Relaxed structures: NbW2MoSe8

In NbW2MoSe8, every Se atom was replaced by S or Te. Each began in the structure of NbW2MoSe8, and the atoms and the lattice relaxed within its symmetry.

NbW2MoS8 (Pmm2), relaxed in rev-vdW-DF2 (Quantum ESPRESSO):
{"group": "Pmm2", "cell": {"a": 3.212, "b": 12.216, "c": 5.57}, "sites": [["Mo", "1c", 0.5, 0, 0.8325], ["Nb", "1d", 0.5, 0.5, 0.1708], ["S", "2g", 0, 0.1275, 0.6664], ["S", "2g", 0, 0.3693, 0.3376], ["S", "2h", 0.5, 0.1274, 0.167], ["S", "2h", 0.5, 0.3722, 0.8286], ["W", "1a", 0, 0, 0.3345], ["W", "1b", 0, 0.5, 0.6629]]}

NbW2MoS8 (Pmm2), held on the lattice of NbW2MoSe8, relaxed in rev-vdW-DF2 (Quantum ESPRESSO):
{"group": "Pmm2", "cell": {"a": 3.342, "b": 12.956, "c": 5.788}, "sites": [["Mo", "1c", 0.5, 0, 0.832], ["Nb", "1d", 0.5, 0.5, 0.171], ["S", "2g", 0, 0.1175, 0.6655], ["S", "2g", 0, 0.3802, 0.339], ["S", "2h", 0.5, 0.1173, 0.1679], ["S", "2h", 0.5, 0.3826, 0.8272], ["W", "1a", 0, 0, 0.3348], ["W", "1b", 0, 0.5, 0.6629]]}
